Relaxed structures from a DFT study of interstitial P in Sc2O3 (Ia-3)

They can include metastable forms and reference structures, such as a clean host or a free molecule. Learned potentials proposed many of the starting structures, and made any amorphous part.

A periodic cell (O48PSc32, charge -3), relaxed in r2SCAN:
81
Lattice="0 0 -9.8336 0 9.8336 0 9.8336 0 0" pbc="T T T"
Sc 0.07 0.069 -9.771
O 3.917 1.453 -9.48
O 6.286 3.626 -8.942
O 1.377 6.254 -8.939
O 8.459 8.591 -8.909
O 3.588 4.311 -8.688
O 5.84 6.329 -8.598
O 4 8.436 -8.562
O 6.254 0.899 -8.464
O 8.872 1.397 -8.528
O 0.347 3.924 -8.375
O 8.466 5.975 -8.442
O 1.313 8.87 -8.442
Sc 4.793 2.432 -7.8
Sc 9.832 7.379 -7.729
P 2.224 2.229 -7.61
Sc 2.037 4.789 -7.409
Sc 6.981 4.912 -7.433
Sc 7.718 9.822 -7.367
Sc 2.822 9.723 -7.302
Sc 9.716 2.545 -7.02
Sc 4.894 7.308 -7.039
O 4.312 1.154 -6.251
O 5.787 3.518 -6.27
O 8.401 4.044 -6.252
O 3.569 5.783 -6.323
O 6.224 8.799 -6.345
O 0.898 6.286 -6.213
O 8.868 8.405 -6.189
O 1.465 0.349 -5.916
O 6.274 6.166 -5.882
O 8.441 1.277 -5.842
O 3.587 8.404 -5.799
O 1.155 3.59 -5.527
Sc 2.431 2.04 -5.046
Sc 4.861 4.86 -4.981
Sc 7.311 2.798 -4.946
Sc 9.736 4.934 -4.904
Sc 2.409 6.98 -4.93
Sc 7.364 7.675 -4.937
Sc 4.937 9.736 -4.905
Sc 9.791 9.797 -4.824
O 3.521 3.569 -4.052
O 6.331 1.241 -4
O 8.378 6.203 -3.933
O 1.399 8.465 -3.865
O 3.959 6.271 -3.673
O 3.628 0.896 -3.553
O 0.901 1.375 -3.587
O 8.798 3.496 -3.616
O 6.168 3.958 -3.567
O 5.907 8.377 -3.636
O 1.242 5.841 -3.51
O 8.535 8.822 -3.478
Sc 4.914 2.406 -2.859
Sc 9.829 7.37 -2.769
Sc 2.798 4.892 -2.531
Sc 7.676 4.902 -2.476
Sc 2.11 9.832 -2.46
Sc 7.072 9.832 -2.471
Sc 4.904 7.362 -2.166
Sc 9.821 2.472 -2.124
O 6.204 5.906 -1.463
O 8.589 0.932 -1.38
O 5.974 1.396 -1.371
O 4.042 3.584 -1.436
O 1.277 3.997 -1.398
O 3.652 8.867 -1.436
O 8.823 6.36 -1.302
O 0.931 8.458 -1.25
O 1.397 1.312 -0.97
O 8.405 3.651 -0.972
O 3.497 6.222 -1.042
O 6.362 8.537 -1.018
Sc 2.542 2.817 -0.12
Sc 4.936 4.935 -0.103
Sc 7.38 2.111 -0.006
Sc 9.798 5.013 -0.048
Sc 7.37 7.07 -0.009
Sc 2.473 7.716 -0.019
Sc 5.014 9.79 -0.042

A periodic cell (O48PSc32, charge -1), relaxed in r2SCAN:
81
Lattice="0 0 -9.8336 0 9.8336 0 9.8336 0 0" pbc="T T T"
Sc 9.749 0.082 -9.799
Sc 2.444 2.78 -9.813
O 3.612 1.326 -8.933
O 6.279 3.661 -8.898
O 1.414 6.097 -8.926
O 8.318 8.57 -8.882
O 1.069 8.551 -8.767
O 8.666 1.58 -8.605
O 3.971 8.396 -8.576
O 0.934 3.5 -8.547
O 8.52 5.823 -8.462
O 5.848 6.31 -8.544
O 6.137 0.921 -8.437
O 3.625 3.985 -8.438
Sc 4.949 2.506 -7.728
Sc 9.73 7.319 -7.665
Sc 7.696 0.004 -7.374
Sc 2.098 4.91 -7.378
Sc 7.017 4.921 -7.372
P 0.979 9.758 -7.438
Sc 3.262 0.047 -7.321
Sc 9.793 2.457 -7.07
Sc 4.93 7.357 -7.013
O 8.538 3.989 -6.309
O 3.62 5.859 -6.315
O 6.137 8.934 -6.302
O 5.874 3.55 -6.204
O 0.923 6.305 -6.207
O 1.266 1.176 -6.077
O 4.052 1.501 -6.115
O 8.659 8.252 -6.143
O 8.403 1.271 -5.857
O 6.276 6.193 -5.856
O 1.398 3.695 -5.827
O 3.619 8.537 -5.771
Sc 9.799 9.743 -4.996
Sc 7.386 2.811 -4.916
Sc 4.9 4.92 -4.914
Sc 9.833 4.919 -4.917
Sc 2.444 7.048 -4.947
Sc 7.297 7.68 -4.861
Sc 4.944 0.03 -4.841
Sc 2.442 2.171 -4.82
O 8.407 6.183 -3.964
O 1.375 8.544 -4.026
O 6.332 1.308 -3.945
O 3.531 3.668 -3.941
O 0.907 1.371 -3.566
O 8.889 3.522 -3.635
O 3.971 6.317 -3.639
O 5.816 8.47 -3.591
O 3.618 0.977 -3.478
O 6.199 3.986 -3.526
O 1.284 5.867 -3.526
O 8.519 8.88 -3.519
Sc 4.915 2.475 -2.795
Sc 9.814 7.383 -2.826
Sc 2.054 0.001 -2.465
Sc 7.035 -0.001 -2.454
Sc 2.785 4.92 -2.46
Sc 7.718 4.92 -2.459
Sc 9.817 2.452 -2.11
Sc 4.904 7.371 -2.116
O 8.506 0.971 -1.413
O 1.283 3.961 -1.401
O 6.19 5.854 -1.398
O 0.916 8.463 -1.393
O 3.607 8.868 -1.415
O 5.807 1.368 -1.312
O 3.972 3.527 -1.277
O 8.892 6.314 -1.287
O 8.41 3.647 -0.964
O 3.521 6.182 -0.972
O 6.303 8.531 -0.96
O 1.362 1.284 -0.908
Sc 2.43 7.67 -0.088
Sc 7.296 2.164 -0.048
Sc 0.002 4.903 -0.006
Sc 4.893 4.928 0
Sc 7.368 7.024 -0.007
Sc 4.922 9.819 -0.048

A periodic cell (O48PSc32, charge +1), relaxed in r2SCAN:
81
Lattice="0 0 -9.8336 0 9.8336 0 9.8336 0 0" pbc="T T T"
Sc 4.967 0.013 -9.826
Sc 4.89 4.899 -9.813
Sc 0.022 4.98 -9.821
Sc 2.465 2.836 -9.732
Sc 7.282 6.933 -9.741
P 0.794 0.617 -9.249
O 3.625 1.318 -8.903
O 6.283 3.659 -8.887
O 1.398 6.302 -8.87
O 8.365 8.505 -8.798
O 0.928 3.665 -8.524
O 5.816 6.276 -8.499
O 4.007 8.455 -8.546
O 1.368 8.981 -8.535
O 6.174 0.917 -8.437
O 8.579 1.702 -8.364
O 3.622 3.986 -8.406
O 8.555 5.869 -8.401
Sc 4.954 2.471 -7.712
Sc 9.816 7.392 -7.692
Sc 2.863 0.086 -7.364
Sc 2.116 4.967 -7.359
Sc 7.725 0.087 -7.34
Sc 7.047 4.89 -7.337
Sc 0.063 2.434 -7.056
Sc 4.936 7.402 -7.007
O 8.574 3.984 -6.281
O 3.658 5.875 -6.297
O 6.229 8.918 -6.294
O 1.321 0.895 -6.201
O 3.981 1.435 -6.198
O 5.886 3.538 -6.187
O 0.947 6.334 -6.196
O 8.921 8.472 -6.144
O 1.437 3.634 -5.858
O 3.541 8.567 -5.87
O 6.345 6.226 -5.835
O 8.491 1.29 -5.746
Sc 4.91 0.022 -4.952
Sc 2.466 2.121 -4.88
Sc 7.413 2.834 -4.91
Sc 0.03 4.886 -4.947
Sc 4.945 4.929 -4.911
Sc 2.512 7.026 -4.936
Sc 7.393 7.733 -4.906
Sc 0.017 0.023 -4.849
O 6.266 1.344 -4.035
O 3.549 3.644 -3.967
O 8.476 6.199 -3.992
O 1.435 8.521 -3.999
O 8.926 3.542 -3.601
O 1.347 5.794 -3.56
O 4.015 6.318 -3.615
O 5.862 8.47 -3.648
O 3.652 0.941 -3.529
O 0.985 1.391 -3.528
O 6.233 4.01 -3.501
O 8.592 8.886 -3.325
Sc 0.092 7.27 -2.921
Sc 4.907 2.494 -2.804
Sc 6.915 0.098 -2.564
Sc 7.728 4.96 -2.456
Sc 2.189 9.775 -2.502
Sc 2.834 4.897 -2.445
Sc 9.819 2.511 -2.108
Sc 4.973 7.364 -2.131
O 8.463 1.055 -1.48
O 1.303 3.95 -1.36
O 6.205 5.852 -1.356
O 1.028 8.344 -1.378
O 3.718 8.864 -1.415
O 5.813 1.399 -1.313
O 3.971 3.526 -1.261
O 8.889 6.496 -1.252
O 6.511 8.584 -0.955
O 1.557 1.159 -0.863
O 8.45 3.727 -0.934
O 3.543 6.2 -0.946
Sc 9.052 9.088 -0.777
Sc 7.343 2.189 0.001
Sc 2.536 7.712 -0.034

A periodic cell (O48PSc32, charge +3), relaxed in r2SCAN:
81
Lattice="0 0 -9.8336 0 9.8336 0 9.8336 0 0" pbc="T T T"
Sc 0.039 0.025 -9.767
Sc 7.378 2.115 -9.762
Sc 0.018 4.919 -9.822
Sc 4.935 4.934 -9.822
Sc 7.372 7.033 -9.827
Sc 2.496 7.714 -9.811
O 3.561 1.317 -8.936
O 6.318 3.638 -8.871
O 1.419 6.189 -8.907
O 8.446 8.549 -8.908
O 4.02 8.451 -8.564
O 0.955 3.525 -8.533
O 8.549 5.82 -8.451
O 5.876 6.319 -8.528
O 6.208 0.937 -8.43
O 8.873 1.379 -8.392
O 3.637 3.991 -8.439
O 1.303 8.885 -8.337
Sc 0 7.295 -7.815
Sc 4.938 2.496 -7.721
Sc 2.922 0.034 -7.458
Sc 2.151 4.941 -7.382
Sc 7.04 4.915 -7.371
Sc 7.693 9.76 -7.436
Sc 0.061 2.527 -7.024
Sc 4.924 7.372 -7.041
O 1.406 1.005 -6.401
O 8.543 3.929 -6.267
O 3.674 5.849 -6.308
O 8.861 8.357 -6.299
O 6.176 8.916 -6.299
O 4.015 1.421 -6.206
O 5.876 3.541 -6.179
O 0.98 6.422 -6.193
O 3.448 8.563 -5.87
O 1.406 3.689 -5.84
O 6.343 6.223 -5.843
O 8.69 1.149 -5.556
Sc 0.573 9.291 -5.462
Sc 2.539 2.172 -4.99
Sc 7.339 7.731 -4.957
Sc 4.945 4.933 -4.911
Sc 0.01 4.992 -4.927
Sc 2.57 6.944 -4.891
Sc 4.878 9.83 -4.9
Sc 7.317 2.914 -4.822
P 8.917 0.961 -3.967
O 6.188 1.332 -4.025
O 3.54 3.658 -3.987
O 8.49 6.369 -3.928
O 1.512 8.458 -3.917
O 0.677 1.179 -3.788
O 8.73 9.206 -3.75
O 8.967 3.686 -3.591
O 4.047 6.306 -3.606
O 5.944 8.489 -3.601
O 3.508 0.992 -3.541
O 6.23 4.013 -3.495
O 1.318 5.853 -3.502
Sc 4.874 2.49 -2.808
Sc 0.109 7.324 -2.747
Sc 6.956 0.101 -2.373
Sc 2.833 4.928 -2.429
Sc 7.751 4.995 -2.434
Sc 2.135 9.801 -2.396
Sc 4.954 7.387 -2.096
Sc 9.763 2.552 -2.008
O 1.29 3.994 -1.381
O 6.227 5.886 -1.373
O 3.643 8.912 -1.396
O 5.857 1.43 -1.289
O 3.983 3.55 -1.284
O 8.931 6.327 -1.265
O 8.535 0.899 -1.24
O 0.954 8.459 -1.23
O 1.377 1.323 -0.999
O 8.437 3.635 -0.912
O 3.549 6.228 -0.932
O 6.327 8.577 -0.931
Sc 4.935 0.015 -0.005
Sc 2.479 2.827 -0.01

A periodic cell (O48PSc32, charge +5), relaxed in r2SCAN:
81
Lattice="0 0 -9.8336 0 9.8336 0 9.8336 0 0" pbc="T T T"
O 3.59 1.285 -8.91
O 6.256 3.647 -8.918
O 1.357 6.244 -8.892
O 8.448 8.497 -8.846
O 0.861 3.53 -8.557
O 4.012 8.427 -8.561
O 6.305 1.011 -8.502
O 3.572 3.969 -8.451
O 8.486 5.75 -8.485
O 5.819 6.301 -8.54
O 9.451 0.967 -8.256
O 1.318 8.994 -8.306
Sc 9.75 7.087 -7.783
Sc 4.901 2.535 -7.741
P 0.438 0.002 -7.378
Sc 3.163 0 -7.376
Sc 7.535 -0.001 -7.376
Sc 2.112 4.917 -7.377
Sc 6.943 4.917 -7.376
Sc 9.75 2.748 -6.97
Sc 4.9 7.299 -7.009
O 9.454 8.869 -6.496
O 1.319 0.843 -6.449
O 8.485 4.083 -6.264
O 3.571 5.865 -6.304
O 4.011 1.406 -6.19
O 5.819 3.535 -6.212
O 0.861 6.303 -6.196
O 6.306 8.823 -6.249
O 8.449 1.338 -5.905
O 1.355 3.591 -5.86
O 6.257 6.186 -5.833
O 3.59 8.55 -5.842
Sc 4.918 0.022 -4.854
Sc 2.52 2.167 -4.872
Sc 7.319 2.833 -4.899
Sc 4.866 4.917 -4.909
Sc 2.433 7.064 -4.911
Sc 9.815 4.929 -4.842
Sc 7.188 7.618 -4.755
Sc 9.711 0.145 -4.614
O 6.312 1.284 -3.974
O 3.485 3.636 -3.978
O 8.417 6.206 -3.969
O 1.323 8.615 -3.984
O 0.975 1.47 -3.635
O 8.861 3.511 -3.622
O 3.937 6.313 -3.63
O 5.792 8.433 -3.593
O 3.63 0.955 -3.528
O 6.165 3.988 -3.526
O 1.274 5.883 -3.523
O 8.467 8.871 -3.545
Sc 4.886 2.501 -2.813
Sc 9.823 7.329 -2.819
Sc 2.155 0.001 -2.461
Sc 6.952 0.001 -2.458
Sc 2.775 4.916 -2.459
Sc 7.68 4.916 -2.459
Sc 9.824 2.505 -2.101
Sc 4.884 7.334 -2.105
O 8.469 0.963 -1.373
O 1.273 3.953 -1.396
O 6.165 5.847 -1.394
O 3.628 8.881 -1.391
O 5.792 1.403 -1.324
O 3.937 3.521 -1.288
O 8.863 6.321 -1.298
O 0.975 8.364 -1.285
O 1.322 1.218 -0.935
O 8.419 3.628 -0.949
O 3.483 6.199 -0.942
O 6.312 8.548 -0.942
Sc 9.712 9.688 -0.302
Sc 7.19 2.216 -0.162
Sc 9.815 4.906 -0.074
Sc 4.918 9.812 -0.065
Sc 2.432 2.768 -0.01
Sc 4.868 4.919 -0.01
Sc 7.322 6.999 -0.018
Sc 2.521 7.669 -0.044

A periodic cell (O48PSc32, charge -2, atomic moments summing to 0.8 μB), relaxed in r2SCAN:
81
Lattice="0 0 -9.8336 0 9.8336 0 9.8336 0 0" pbc="T T T"
Sc 0.065 0.061 -9.781
O 3.735 1.378 -9.181
O 6.295 3.624 -8.921
O 1.375 6.246 -8.939
O 8.458 8.583 -8.907
O 3.6 4.303 -8.689
O 5.854 6.321 -8.595
O 4 8.415 -8.562
O 6.23 0.92 -8.454
O 8.855 1.387 -8.541
O 0.444 3.847 -8.446
O 8.486 5.95 -8.449
O 1.312 8.871 -8.447
P 2.246 2.199 -7.675
Sc 4.875 2.449 -7.743
Sc 0 7.38 -7.73
Sc 2.06 4.821 -7.431
Sc 6.998 4.926 -7.424
Sc 7.709 9.809 -7.371
Sc 2.831 9.718 -7.317
Sc 9.687 2.519 -7.039
Sc 4.901 7.306 -7.041
O 8.434 4.017 -6.277
O 3.583 5.784 -6.325
O 6.221 8.806 -6.335
O 4.294 1.188 -6.209
O 5.81 3.527 -6.244
O 0.912 6.276 -6.227
O 8.871 8.409 -6.19
O 1.428 0.427 -5.959
O 8.425 1.274 -5.851
O 6.285 6.169 -5.876
O 3.582 8.421 -5.81
O 1.205 3.554 -5.683
Sc 2.468 2.012 -5.032
Sc 4.872 4.877 -4.965
Sc 7.322 2.794 -4.931
Sc 9.777 4.91 -4.922
Sc 2.419 6.986 -4.939
Sc 7.374 7.676 -4.931
Sc 4.944 9.732 -4.896
Sc 9.789 9.802 -4.83
O 3.517 3.574 -4.051
O 6.339 1.243 -3.968
O 8.415 6.191 -3.97
O 1.396 8.475 -3.891
O 3.965 6.283 -3.671
O 0.914 1.391 -3.599
O 8.826 3.502 -3.638
O 6.175 3.958 -3.555
O 5.908 8.377 -3.622
O 3.627 0.895 -3.549
O 1.261 5.827 -3.538
O 8.531 8.824 -3.47
Sc 4.911 2.41 -2.862
Sc 0.003 7.366 -2.786
Sc 2.097 0.001 -2.463
Sc 2.808 4.902 -2.538
Sc 7.686 4.917 -2.487
Sc 7.054 9.82 -2.449
Sc 9.813 2.472 -2.13
Sc 4.897 7.375 -2.149
O 6.205 5.913 -1.468
O 8.565 0.941 -1.385
O 4.021 3.548 -1.41
O 1.263 4.019 -1.432
O 3.637 8.895 -1.417
O 5.894 1.392 -1.324
O 8.824 6.365 -1.317
O 0.93 8.459 -1.261
O 1.392 1.327 -0.973
O 8.391 3.653 -0.983
O 3.502 6.219 -1.038
O 6.322 8.549 -0.971
Sc 2.484 2.885 -0.139
Sc 4.949 4.933 -0.102
Sc 9.788 5.01 -0.054
Sc 7.372 2.112 -0.014
Sc 7.371 7.071 -0.011
Sc 2.468 7.713 -0.02
Sc 4.965 9.813 -0.021

A periodic cell (O48PSc32, atomic moments summing to 0.8 μB), relaxed in r2SCAN:
81
Lattice="0 0 -9.8336 0 9.8336 0 9.8336 0 0" pbc="T T T"
Sc 9.765 0.102 -9.818
Sc 2.45 2.8 -9.829
O 3.563 1.305 -8.923
O 6.272 3.654 -8.899
O 1.377 6.158 -8.909
O 8.417 8.569 -8.886
O 8.654 1.597 -8.612
O 0.934 3.517 -8.553
O 4.003 8.401 -8.574
O 1.276 8.706 -8.632
O 5.857 6.311 -8.545
O 6.132 0.916 -8.445
O 3.618 3.984 -8.443
O 8.524 5.828 -8.449
Sc 4.934 2.491 -7.732
Sc 9.758 7.3 -7.678
Sc 3.178 0.012 -7.351
Sc 7.686 0.001 -7.375
Sc 2.1 4.914 -7.376
Sc 7.004 4.915 -7.374
P 0.829 9.802 -7.365
Sc 9.767 2.509 -7.083
Sc 4.929 7.349 -7.015
O 8.528 3.994 -6.308
O 3.616 5.853 -6.311
O 6.135 8.924 -6.306
O 1.34 1.146 -6.181
O 4.032 1.444 -6.156
O 5.861 3.53 -6.205
O 0.926 6.307 -6.203
O 8.653 8.244 -6.154
O 8.44 1.265 -5.862
O 6.274 6.183 -5.854
O 1.38 3.677 -5.838
O 3.579 8.536 -5.806
Sc 4.934 0.014 -4.858
Sc 7.377 2.8 -4.916
Sc 4.902 4.913 -4.917
Sc 9.827 4.92 -4.906
Sc 2.448 7.034 -4.93
Sc 7.294 7.668 -4.866
Sc 9.778 9.733 -4.92
Sc 2.457 2.17 -4.832
O 6.325 1.295 -3.961
O 3.523 3.655 -3.953
O 8.415 6.186 -3.954
O 1.374 8.539 -3.995
O 0.906 1.37 -3.613
O 8.884 3.519 -3.642
O 3.973 6.31 -3.634
O 5.816 8.466 -3.592
O 3.612 0.972 -3.492
O 6.198 3.977 -3.529
O 1.283 5.865 -3.52
O 8.526 8.872 -3.509
Sc 4.915 2.47 -2.802
Sc 9.817 7.368 -2.797
Sc 2.066 0 -2.459
Sc 2.792 4.918 -2.46
Sc 7.709 4.919 -2.461
Sc 7.027 9.832 -2.454
Sc 9.815 2.463 -2.126
Sc 4.912 7.366 -2.115
O 8.52 0.966 -1.419
O 1.281 3.969 -1.404
O 6.195 5.859 -1.391
O 3.608 8.868 -1.419
O 5.806 1.364 -1.321
O 3.975 3.527 -1.283
O 8.886 6.312 -1.279
O 0.911 8.461 -1.327
O 8.417 3.647 -0.971
O 3.519 6.184 -0.963
O 1.368 1.294 -0.926
O 6.312 8.538 -0.945
Sc 7.289 2.17 -0.059
Sc 2.451 7.671 -0.085
Sc 4.9 4.927 0.001
Sc 9.827 4.907 -0.016
Sc 7.374 7.032 -0.004
Sc 4.92 9.822 -0.045

A periodic cell (O48PSc32, charge +2, atomic moments summing to 0.7 μB), relaxed in r2SCAN:
81
Lattice="0 0 -9.8336 0 9.8336 0 9.8336 0 0" pbc="T T T"
Sc 4.953 0.019 -9.821
Sc 7.337 2.188 -9.823
Sc 2.518 2.893 -9.762
Sc 4.908 4.912 -9.817
Sc 0.022 4.972 -9.821
Sc 7.278 6.931 -9.726
P 0.833 0.618 -9.275
O 3.567 1.321 -8.884
O 6.279 3.659 -8.882
O 1.387 6.316 -8.864
O 8.409 8.524 -8.82
O 1.395 9.07 -8.617
O 0.941 3.629 -8.538
O 5.817 6.276 -8.493
O 3.996 8.446 -8.538
O 6.149 0.922 -8.432
O 8.563 1.695 -8.352
O 3.627 4.005 -8.419
O 8.554 5.866 -8.394
Sc 4.944 2.478 -7.705
Sc 9.795 7.369 -7.685
Sc 2.114 4.961 -7.354
Sc 2.911 0.054 -7.305
Sc 7.717 0.089 -7.337
Sc 7.036 4.887 -7.331
Sc 0.013 2.469 -7.029
Sc 4.941 7.39 -7
O 1.314 0.895 -6.253
O 8.565 3.99 -6.276
O 3.654 5.868 -6.298
O 6.229 8.912 -6.292
O 3.989 1.422 -6.189
O 5.878 3.536 -6.185
O 0.945 6.331 -6.197
O 8.919 8.474 -6.145
O 1.426 3.631 -5.859
O 6.345 6.223 -5.828
O 3.554 8.556 -5.849
O 8.487 1.294 -5.736
Sc 0.018 0.024 -4.858
Sc 4.928 0.018 -4.936
Sc 2.463 2.124 -4.886
Sc 7.4 2.841 -4.904
Sc 0.03 4.887 -4.942
Sc 4.943 4.925 -4.911
Sc 2.514 7.01 -4.935
Sc 7.392 7.729 -4.903
O 6.267 1.35 -4.03
O 3.546 3.638 -3.97
O 8.482 6.199 -3.989
O 1.438 8.519 -4.009
O 8.92 3.541 -3.599
O 1.353 5.788 -3.563
O 4.02 6.319 -3.614
O 5.873 8.475 -3.639
O 3.65 0.94 -3.528
O 0.989 1.383 -3.526
O 6.23 4.016 -3.496
O 8.6 8.887 -3.295
Sc 0.104 7.259 -2.932
Sc 4.909 2.495 -2.81
Sc 6.912 0.114 -2.563
Sc 2.84 4.899 -2.459
Sc 7.724 4.966 -2.457
Sc 2.192 9.76 -2.524
Sc 9.807 2.518 -2.117
Sc 4.978 7.364 -2.137
O 8.484 1.034 -1.444
O 1.307 3.945 -1.368
O 6.212 5.865 -1.351
O 1.013 8.358 -1.379
O 3.719 8.863 -1.414
O 5.809 1.4 -1.308
O 3.985 3.536 -1.268
O 8.889 6.527 -1.244
O 3.546 6.198 -0.953
O 8.45 3.729 -0.934
O 6.546 8.594 -0.948
Sc 8.981 9.001 -0.863
O 1.539 1.133 -0.821
Sc 2.547 7.698 -0.05

A periodic cell (O48PSc32, charge +4, atomic moments summing to 0.7 μB), relaxed in r2SCAN:
81
Lattice="0 0 -9.8336 0 9.8336 0 9.8336 0 0" pbc="T T T"
Sc 0.03 0.035 -9.77
Sc 7.375 2.125 -9.776
Sc 0.015 4.916 -9.828
Sc 4.932 4.937 -9.82
Sc 2.495 7.711 -9.792
O 3.581 1.351 -8.956
O 6.32 3.644 -8.88
O 1.392 6.202 -8.892
O 8.435 8.552 -8.925
O 4.005 8.477 -8.555
O 0.961 3.533 -8.529
O 8.519 5.799 -8.471
O 5.854 6.332 -8.524
O 6.213 0.945 -8.433
O 8.875 1.38 -8.405
O 3.635 4.016 -8.425
O 1.268 8.895 -8.196
Sc 9.757 7.266 -7.854
Sc 4.952 2.515 -7.734
Sc 2.962 0.111 -7.489
Sc 7.026 4.92 -7.372
Sc 2.156 4.965 -7.381
Sc 7.69 9.762 -7.437
Sc 0.076 2.534 -7.03
Sc 4.903 7.377 -7.045
O 1.397 1.006 -6.353
O 8.548 3.942 -6.276
O 3.665 5.866 -6.281
O 8.858 8.397 -6.288
O 6.145 8.918 -6.299
O 4.032 1.435 -6.204
O 5.868 3.551 -6.188
O 0.974 6.559 -6.157
O 3.311 8.599 -5.863
O 1.408 3.722 -5.839
O 6.335 6.227 -5.849
Sc 0.913 8.947 -5.811
O 8.646 1.196 -5.538
Sc 2.546 2.178 -4.993
Sc 7.331 7.726 -4.966
Sc 4.879 0.006 -4.888
Sc 7.302 2.929 -4.853
Sc 4.95 4.929 -4.904
Sc 9.832 4.988 -4.918
Sc 2.602 6.905 -4.811
P 9.018 0.85 -4.074
O 6.261 1.321 -4
O 3.542 3.655 -3.978
O 8.486 6.353 -3.929
O 1.466 8.471 -3.92
O 0.647 1.224 -3.724
O 8.671 9.219 -3.701
O 8.944 3.606 -3.603
O 4.068 6.286 -3.572
O 5.924 8.482 -3.603
O 3.515 0.993 -3.542
O 6.23 4.009 -3.502
O 1.316 5.835 -3.489
Sc 4.886 2.494 -2.799
Sc 0.106 7.32 -2.745
Sc 6.938 0.07 -2.358
Sc 2.845 4.917 -2.409
Sc 7.742 4.98 -2.43
Sc 2.139 9.79 -2.389
Sc 4.949 7.386 -2.08
Sc 9.797 2.565 -1.994
O 1.298 4 -1.373
O 6.223 5.877 -1.375
O 3.639 8.909 -1.39
O 8.548 0.923 -1.317
O 5.86 1.424 -1.287
O 3.992 3.549 -1.279
O 8.923 6.323 -1.268
O 0.952 8.457 -1.2
O 1.387 1.32 -0.982
O 8.446 3.637 -0.915
O 3.537 6.232 -0.908
O 6.317 8.569 -0.923
Sc 4.938 0.021 -0.007
Sc 2.482 2.843 -0.004
Sc 7.354 7.022 -0.007

A periodic cell (O48PSc32, charge +1), relaxed in r2SCAN:
81
Lattice="0 0 -9.8336 0 9.8336 0 9.8336 0 0" pbc="T T T"
Sc 4.737 0.17 -9.8
Sc 7.379 2.053 -9.794
O 8.777 8.265 -9.625
P 7.36 9.061 -9.416
O 3.42 1.349 -8.856
O 6.293 3.647 -8.9
O 1.379 6.236 -8.911
O 3.972 8.511 -8.553
O 8.908 1.382 -8.461
O 0.926 3.543 -8.54
O 3.577 4.039 -8.461
O 5.783 6.234 -8.543
O 8.545 5.833 -8.407
O 1.272 8.93 -8.445
O 6.038 1.106 -8.285
Sc 0.013 7.396 -7.756
Sc 4.824 2.564 -7.654
Sc 6.99 4.906 -7.353
Sc 2.093 4.973 -7.38
Sc 2.775 0.023 -7.332
Sc 7.538 0.242 -7.122
Sc 4.943 7.429 -7.059
Sc 0.008 2.507 -7.004
O 8.805 8.546 -6.357
O 1.277 0.988 -6.304
O 8.528 4.012 -6.298
O 3.622 5.903 -6.32
O 3.939 1.425 -6.163
O 5.829 3.573 -6.178
O 0.909 6.384 -6.233
O 6.143 8.958 -6.195
O 1.395 3.693 -5.857
O 6.298 6.255 -5.868
O 3.513 8.571 -5.856
O 8.46 1.377 -5.742
Sc 0.027 0.013 -4.937
Sc 4.851 0.019 -4.858
Sc 2.444 2.171 -4.904
Sc 7.362 2.892 -4.888
Sc 4.904 4.98 -4.912
Sc 9.821 4.978 -4.933
Sc 2.448 7.057 -4.938
Sc 7.367 7.752 -4.918
O 6.298 1.332 -3.996
O 3.524 3.684 -3.975
O 8.433 6.242 -4.002
O 1.389 8.567 -4.012
O 0.943 1.407 -3.655
O 8.906 3.574 -3.642
O 3.971 6.371 -3.627
O 5.878 8.483 -3.552
O 8.554 8.917 -3.569
O 3.625 1.003 -3.498
O 6.192 4.012 -3.529
O 1.286 5.894 -3.545
Sc 4.913 2.501 -2.802
Sc -0.001 7.396 -2.793
Sc 2.126 0.018 -2.502
Sc 7.072 0.103 -2.542
Sc 7.747 4.899 -2.484
Sc 2.788 4.954 -2.472
Sc 0.017 2.506 -2.156
Sc 4.894 7.367 -2.122
O 8.63 1.008 -1.492
O 1.29 4.02 -1.399
O 6.171 5.827 -1.439
O 8.931 6.195 -1.356
O 3.695 8.938 -1.394
O 5.855 1.38 -1.281
O 3.95 3.526 -1.296
O 1.05 8.477 -1.341
O 1.458 1.338 -0.996
O 3.511 6.228 -0.956
O 8.428 3.612 -0.924
O 6.459 8.544 -0.888
Sc 0.122 0.124 -0.053
Sc 2.427 2.871 -0.01
Sc 0.01 4.889 -0.014
Sc 4.877 4.883 -0.008
Sc 7.359 6.669 -0.003
Sc 2.469 7.742 -0.009
